Relaxed structures: CoNi2Si6

In CoNi2Si6, every Si atom was replaced by Al, Ge or Sn. Each began in the structure of CoNi2Si6, and the atoms and the lattice relaxed within its symmetry.

CoNi2Al6 (P-3m1), held on the lattice of CoNi2Si6, relaxed in PBE (VASP):
{"group": "P-3m1", "cell": {"a": 3.821, "c": 9.335}, "sites": [["Al", "2c", 0, 0, 0.2511], ["Al", "2d", "1/3", "2/3", 0.0834], ["Al", "2d", "1/3", "2/3", 0.5818], ["Co", "1b", 0, 0, 0.5], ["Ni", "2d", "1/3", "2/3", 0.8332]]}
